Relaxed structures: PbI2

In a sheet of PbI2, every Pb atom was replaced by Cd or Sn. Each began in the structure of PbI2, and the atoms and the in-plane lattice relaxed within its symmetry.

A sheet of SnI2, held on the lattice of PbI2, relaxed in PBE (GPAW):
3
Lattice="4.6656 0 0 -2.3328 4.0405 0 0 0 16.787" pbc="T T F"
I 2.333 1.347 6.598
Sn 0 0 8.393
I 0 2.694 10.189
